Relaxed structures: InAlN2

One point defect at a time was put into InAlN2: N vacancy (next to 3 Al and 1 In); Al-on-In antisite. The perfect cell has 36 atoms. Its lattice was held, and the atoms relaxed.

InAlN2 (P3m1), relaxed in MS0 (VASP):
{"group": "P3m1", "cell": {"a": 3.307, "c": 5.473}, "sites": [["Al", "1c", "2/3", "1/3", 0.0025], ["In", "1a", 0, 0, 0.5033], ["N", "1a", 0, 0, 0.9033], ["N", "1c", "2/3", "1/3", 0.342]]}

A neutral N vacancy (next to 3 Al and 1 In) in InAlN2 (P3m1), 36-atom cell, spin-polarized, relaxed in r2SCAN (VASP):
{"group": "R3m", "cell": {"a": 9.927, "c": 16.37}, "sites": [["Al", "9b", 0.0817, 0.5409, 0.9999], ["Al", "9b", 0.1086, 0.2173, 0.0033], ["Al", "9b", 0.1108, 0.2216, 0.6671], ["In", "3a", 0, 0, 0.188], ["In", "3a", 0, 0, 0.4976], ["In", "3a", 0, 0, 0.8349], ["In", "18c", 0.0002, 0.3323, 0.166], ["N", "3a", 0, 0, 0.6321], ["N", "3a", 0, 0, 0.9676], ["N", "9b", 0.1072, 0.2144, 0.1169], ["N", "9b", 0.1104, 0.2209, 0.7804], ["N", "9b", 0.1109, 0.2219, 0.4439], ["N", "18c", 0.0053, 0.3342, 0.6336]]}

A neutral N vacancy (next to 3 Al and 1 In) in InAlN2 (P3m1), 36-atom cell, spin-polarized, relaxed in MS0 (VASP):
{"group": "R3m", "cell": {"a": 9.922, "c": 16.419}, "sites": [["Al", "9b", 0.0819, 0.541, 0.9999], ["Al", "9b", 0.1089, 0.2178, 0.0031], ["Al", "9b", 0.1107, 0.2214, 0.6672], ["In", "3a", 0, 0, 0.1868], ["In", "3a", 0, 0, 0.4977], ["In", "3a", 0, 0, 0.836], ["In", "18c", 0.0003, 0.3323, 0.1661], ["N", "3a", 0, 0, 0.6324], ["N", "3a", 0, 0, 0.9684], ["N", "9b", 0.1071, 0.2143, 0.1163], ["N", "9b", 0.1102, 0.2205, 0.7802], ["N", "9b", 0.111, 0.2219, 0.4434], ["N", "18c", 0.0051, 0.3342, 0.634]]}

A neutral Al-on-In antisite in InAlN2 (P3m1), 36-atom cell, relaxed in MS0 (VASP):
{"group": "R3m", "cell": {"a": 9.922, "c": 16.419}, "sites": [["Al", "3a", 0, 0, 0.1641], ["Al", "9b", 0.1094, 0.2187, 0.0034], ["Al", "9b", 0.11, 0.2201, 0.3314], ["Al", "9b", 0.1107, 0.5554, 0.3347], ["In", "3a", 0, 0, 0.5018], ["In", "3a", 0, 0, 0.8353], ["In", "18c", 0.0007, 0.3307, 0.1673], ["N", "3a", 0, 0, 0.2871], ["N", "3a", 0, 0, 0.6348], ["N", "3a", 0, 0, 0.968], ["N", "9b", 0.1004, 0.2008, 0.1189], ["N", "9b", 0.1107, 0.2215, 0.446], ["N", "9b", 0.111, 0.222, 0.7812], ["N", "18c", 0.0003, 0.3322, 0.9686]]}
